GdYCo4B4 (P4/mmm)

The starting structure is Materials Project mp-1224503.

Method
VASP relaxed the atoms and the lattice in PBE+U, with PBE PAW potentials (B, Co, Y_sv, Gd), a 520 eV cutoff, Gaussian smearing of 0.1 eV, U = 6 eV on Gd f and 8×8×3 k-points along the computed cell's own vectors. The spins are collinear and spin–orbit coupling is left out, so no moment has an orbital part. An atom's moment is the part within a sphere round it, so the atoms' moments needn't add up to the cell's. In a test, a search of spin orders like the one below ended with antiparallel spins for three in four known antiferromagnets, and with parallel ones for seven in eight ferromagnets.

Computing times, on virtual CPUs of a shared server
Method | k-points | Work | Runs | Total CPU time
PBE+U (VASP) | 8×8×3 | 1 cell of 10 atoms, relaxed | 5 | 2.2 h
A total includes any relaxation, mostly from another method's geometry, and further runs for band edges, spin states, other properties or references, whose cells and meshes can differ.

The PBE+U formation energy is against the pure elements, each relaxed by the same method, and has no fitted corrections. In a test on known compounds, such values lay typically 0.05 eV per atom from measured enthalpies, and over 0.18 in one case of ten. It doesn't show whether the crystal is stable against other compounds.

Structure
The crystal is tetragonal, P4/mmm (No. 123), with a = 3.551 Å, c = 9.529 Å. These and the sites are of the conventional cell, and the computed one has 10 atoms.

Element | Site | Position | Spin moment in PBE+U (μB)
B | 2h | 1/2, 1/2, 0.1581 | −0.01
B | 2g | 0, 0, 0.3502 | 0.00
Co | 4i | 0, 1/2, 0.2535 | −0.03
Y | 1d | 1/2, 1/2, 1/2 | 0.02
Gd | 1a | 0, 0, 0 | 6.91

Results
Net spin moment of the 10-atom cell: PBE+U gives 7.11 μB
Formation energy: PBE+U gives −0.548 eV/atom
Volume: PBE+U gives 12.02 Å³ per atom

In PBE+U the state given has parallel spins, and no gap or one of under 0.1 eV. Its spins started with sizes of 2.5 μB on Co and 7 μB on Gd. The crystal was first relaxed from a start with the spin of Gd opposed to those of the 3d metals, and two other patterns of signs were then tried at that geometry. The first state is the one given. The nearest other had antiparallel spins that cancel, and lay 11 meV per atom of Gd above it. An order that wasn't tried may lie lower. The relaxation kept the symmetry of the atoms and their starting spins. Any distortions of under 0.02 Å were then averaged out.